Relaxed structures: Zn3S2Se

Biaxial strain was applied to Zn3S2Se in the (0001) plane. Positive strain is tensile. Indices refer to the conventional cell of the ordered crystal (R3m). The atoms and the rest of the lattice relaxed, so that the only stress is the imposed one.

Zn3S2Se (R3m), relaxed in PBEsol (Quantum ESPRESSO):
{"group": "R3m", "cell": {"a": 3.845, "c": 28.382}, "sites": [["S", "3a", 0, 0, 0.6928], ["S", "3a", 0, 0, 0.918], ["Se", "3a", 0, 0, 0.4728], ["Zn", "3a", 0, 0, 0], ["Zn", "3a", 0, 0, 0.5588], ["Zn", "3a", 0, 0, 0.7742]]}

Zn3S2Se (R3m), relaxed in PBEsol+U (VASP):
{"group": "R3m", "cell": {"a": 3.82, "c": 28.185}, "sites": [["S", "3a", 0, 0, 0.0819], ["S", "3a", 0, 0, 0.3072], ["Se", "3a", 0, 0, 0.5272], ["Zn", "3a", 0, 0, 0.2258], ["Zn", "3a", 0, 0, 0.4411], ["Zn", "3a", 0, 0, 0]]}

Zn3S2Se (R3m), relaxed in optPBE-vdW (VASP):
{"group": "R3m", "cell": {"a": 3.931, "c": 29.042}, "sites": [["S", "3a", 0, 0, 0.0819], ["S", "3a", 0, 0, 0.3071], ["Se", "3a", 0, 0, 0.5273], ["Zn", "3a", 0, 0, 0], ["Zn", "3a", 0, 0, 0.2257], ["Zn", "3a", 0, 0, 0.4413]]}

Zn3S2Se (R3m), relaxed in LDA (SIESTA):
{"group": "R3m", "cell": {"a": 3.832, "c": 28.33}, "sites": [["S", "3a", 0, 0, 0.6926], ["S", "3a", 0, 0, 0.9182], ["Se", "3a", 0, 0, 0.473], ["Zn", "3a", 0, 0, 0.5592], ["Zn", "3a", 0, 0, 0.7737], ["Zn", "3a", 0, 0, 0]]}

Zn3S2Se (R3m), +1.5% biaxial strain in the (0001) plane, relaxed in r2SCAN (VASP):
{"group": "R3m", "cell": {"a": 3.929, "c": 28.309}, "sites": [["S", "3a", 0, 0, 0.6925], ["S", "3a", 0, 0, 0.9176], ["Se", "3a", 0, 0, 0.4722], ["Zn", "3a", 0, 0, 0.0004], ["Zn", "3a", 0, 0, 0.5591], ["Zn", "3a", 0, 0, 0.7749]]}

Zn3S2Se (R3m), +1.5% biaxial strain in the (0001) plane, relaxed in PBEsol (Quantum ESPRESSO):
{"group": "R3m", "cell": {"a": 3.902, "c": 28.118}, "sites": [["S", "3a", 0, 0, 0.0824], ["S", "3a", 0, 0, 0.3076], ["Se", "3a", 0, 0, 0.5277], ["Zn", "3a", 0, 0, 0.2252], ["Zn", "3a", 0, 0, 0.4408], ["Zn", "3a", 0, 0, 0.9995]]}

Zn3S2Se (R3m), +1.5% biaxial strain in the (0001) plane, relaxed in PBEsol+U (VASP):
{"group": "R3m", "cell": {"a": 3.877, "c": 27.931}, "sites": [["S", "3a", 0, 0, 0.0824], ["S", "3a", 0, 0, 0.3076], ["Se", "3a", 0, 0, 0.5277], ["Zn", "3a", 0, 0, 0.2253], ["Zn", "3a", 0, 0, 0.4407], ["Zn", "3a", 0, 0, 0.9996]]}

Zn3S2Se (R3m), +1.5% biaxial strain in the (0001) plane, relaxed in optPBE-vdW (VASP):
{"group": "R3m", "cell": {"a": 3.99, "c": 28.786}, "sites": [["S", "3a", 0, 0, 0.6925], ["S", "3a", 0, 0, 0.9177], ["Se", "3a", 0, 0, 0.4722], ["Zn", "3a", 0, 0, 0.0004], ["Zn", "3a", 0, 0, 0.5591], ["Zn", "3a", 0, 0, 0.7748]]}

Zn3S2Se (R3m), +1.5% biaxial strain in the (0001) plane, relaxed in LDA (SIESTA):
{"group": "R3m", "cell": {"a": 3.89, "c": 28.035}, "sites": [["S", "3a", 0, 0, 0.6921], ["S", "3a", 0, 0, 0.9176], ["Se", "3a", 0, 0, 0.4724], ["Zn", "3a", 0, 0, 0.0005], ["Zn", "3a", 0, 0, 0.5597], ["Zn", "3a", 0, 0, 0.7743]]}

Zn3S2Se (R3m), +3% biaxial strain in the (0001) plane, relaxed in r2SCAN (VASP):
{"group": "R3m", "cell": {"a": 3.988, "c": 28.074}, "sites": [["S", "3a", 0, 0, 0.6922], ["S", "3a", 0, 0, 0.9172], ["Se", "3a", 0, 0, 0.4717], ["Zn", "3a", 0, 0, 0.0007], ["Zn", "3a", 0, 0, 0.5595], ["Zn", "3a", 0, 0, 0.7754]]}

Zn3S2Se (R3m), +3% biaxial strain in the (0001) plane, relaxed in PBEsol (Quantum ESPRESSO):
{"group": "R3m", "cell": {"a": 3.96, "c": 27.864}, "sites": [["S", "3a", 0, 0, 0.692], ["S", "3a", 0, 0, 0.9171], ["Se", "3a", 0, 0, 0.4717], ["Zn", "3a", 0, 0, 0.0009], ["Zn", "3a", 0, 0, 0.5596], ["Zn", "3a", 0, 0, 0.7753]]}

Zn3S2Se (R3m), +3% biaxial strain in the (0001) plane, relaxed in PBEsol+U (VASP):
{"group": "R3m", "cell": {"a": 3.935, "c": 27.683}, "sites": [["S", "3a", 0, 0, 0.692], ["S", "3a", 0, 0, 0.9172], ["Se", "3a", 0, 0, 0.4718], ["Zn", "3a", 0, 0, 0.0007], ["Zn", "3a", 0, 0, 0.5597], ["Zn", "3a", 0, 0, 0.7753]]}

Zn3S2Se (R3m), +3% biaxial strain in the (0001) plane, relaxed in optPBE-vdW (VASP):
{"group": "R3m", "cell": {"a": 4.049, "c": 28.545}, "sites": [["S", "3a", 0, 0, 0.0827], ["S", "3a", 0, 0, 0.3078], ["Se", "3a", 0, 0, 0.5283], ["Zn", "3a", 0, 0, 0.2247], ["Zn", "3a", 0, 0, 0.4406], ["Zn", "3a", 0, 0, 0.9993]]}

Zn3S2Se (R3m), +3% biaxial strain in the (0001) plane, relaxed in LDA (SIESTA):
{"group": "R3m", "cell": {"a": 3.948, "c": 27.747}, "sites": [["S", "3a", 0, 0, 0.6916], ["S", "3a", 0, 0, 0.9171], ["Se", "3a", 0, 0, 0.4718], ["Zn", "3a", 0, 0, 0.0009], ["Zn", "3a", 0, 0, 0.5602], ["Zn", "3a", 0, 0, 0.7749]]}

Zn3S2Se (R3m), +4.5% biaxial strain in the (0001) plane, relaxed in r2SCAN (VASP):
{"group": "R3m", "cell": {"a": 4.046, "c": 27.829}, "sites": [["S", "3a", 0, 0, 0.0832], ["S", "3a", 0, 0, 0.3082], ["Se", "3a", 0, 0, 0.5287], ["Zn", "3a", 0, 0, 0.2241], ["Zn", "3a", 0, 0, 0.4401], ["Zn", "3a", 0, 0, 0.9991]]}

Zn3S2Se (R3m), +4.5% biaxial strain in the (0001) plane, relaxed in PBEsol (Quantum ESPRESSO):
{"group": "R3m", "cell": {"a": 4.018, "c": 27.621}, "sites": [["S", "3a", 0, 0, 0.6917], ["S", "3a", 0, 0, 0.9167], ["Se", "3a", 0, 0, 0.4713], ["Zn", "3a", 0, 0, 0.0012], ["Zn", "3a", 0, 0, 0.56], ["Zn", "3a", 0, 0, 0.7758]]}

Zn3S2Se (R3m), +4.5% biaxial strain in the (0001) plane, relaxed in PBEsol+U (VASP):
{"group": "R3m", "cell": {"a": 3.992, "c": 27.442}, "sites": [["S", "3a", 0, 0, 0.6917], ["S", "3a", 0, 0, 0.9168], ["Se", "3a", 0, 0, 0.4713], ["Zn", "3a", 0, 0, 0.0011], ["Zn", "3a", 0, 0, 0.5601], ["Zn", "3a", 0, 0, 0.7757]]}

Zn3S2Se (R3m), +4.5% biaxial strain in the (0001) plane, relaxed in optPBE-vdW (VASP):
{"group": "R3m", "cell": {"a": 4.108, "c": 28.321}, "sites": [["S", "3a", 0, 0, 0.083], ["S", "3a", 0, 0, 0.308], ["Se", "3a", 0, 0, 0.5287], ["Zn", "3a", 0, 0, 0.2243], ["Zn", "3a", 0, 0, 0.4403], ["Zn", "3a", 0, 0, 0.999]]}

Zn3S2Se (R3m), +4.5% biaxial strain in the (0001) plane, relaxed in LDA (SIESTA):
{"group": "R3m", "cell": {"a": 4.005, "c": 27.467}, "sites": [["S", "3a", 0, 0, 0.0833], ["S", "3a", 0, 0, 0.3088], ["Se", "3a", 0, 0, 0.5287], ["Zn", "3a", 0, 0, 0.2245], ["Zn", "3a", 0, 0, 0.4393], ["Zn", "3a", 0, 0, 0.9986]]}

Zn3S2Se (R3m), +4.5% biaxial strain in the (0001) plane, other dimensions held, relaxed in r2SCAN (VASP):
{"group": "R3m", "cell": {"a": 4.046, "c": 28.558}, "sites": [["S", "3a", 0, 0, 0.0825], ["S", "3a", 0, 0, 0.3076], ["Se", "3a", 0, 0, 0.5282], ["Zn", "3a", 0, 0, 0.2248], ["Zn", "3a", 0, 0, 0.4407], ["Zn", "3a", 0, 0, 0.9995]]}

Zn3S2Se (R3m), +4.5% biaxial strain in the (0001) plane, other dimensions held, relaxed in PBEsol (Quantum ESPRESSO):
{"group": "R3m", "cell": {"a": 4.018, "c": 28.382}, "sites": [["S", "3a", 0, 0, 0.6924], ["S", "3a", 0, 0, 0.9174], ["Se", "3a", 0, 0, 0.4718], ["Zn", "3a", 0, 0, 0.0006], ["Zn", "3a", 0, 0, 0.5593], ["Zn", "3a", 0, 0, 0.7752]]}

Zn3S2Se (R3m), +4.5% biaxial strain in the (0001) plane, other dimensions held, relaxed in PBEsol+U (VASP):
{"group": "R3m", "cell": {"a": 3.992, "c": 28.184}, "sites": [["S", "3a", 0, 0, 0.6923], ["S", "3a", 0, 0, 0.9174], ["Se", "3a", 0, 0, 0.4718], ["Zn", "3a", 0, 0, 0.0005], ["Zn", "3a", 0, 0, 0.5594], ["Zn", "3a", 0, 0, 0.7752]]}

Zn3S2Se (R3m), +4.5% biaxial strain in the (0001) plane, other dimensions held, relaxed in optPBE-vdW (VASP):
{"group": "R3m", "cell": {"a": 4.108, "c": 29.043}, "sites": [["S", "3a", 0, 0, 0.0824], ["S", "3a", 0, 0, 0.3075], ["Se", "3a", 0, 0, 0.5282], ["Zn", "3a", 0, 0, 0.2248], ["Zn", "3a", 0, 0, 0.4409], ["Zn", "3a", 0, 0, 0.9995]]}

Zn3S2Se (R3m), +4.5% biaxial strain in the (0001) plane, other dimensions held, relaxed in LDA (SIESTA):
{"group": "R3m", "cell": {"a": 4.005, "c": 28.331}, "sites": [["S", "3a", 0, 0, 0.0825], ["S", "3a", 0, 0, 0.308], ["Se", "3a", 0, 0, 0.5281], ["Zn", "3a", 0, 0, 0.2252], ["Zn", "3a", 0, 0, 0.4401], ["Zn", "3a", 0, 0, 0.9994]]}
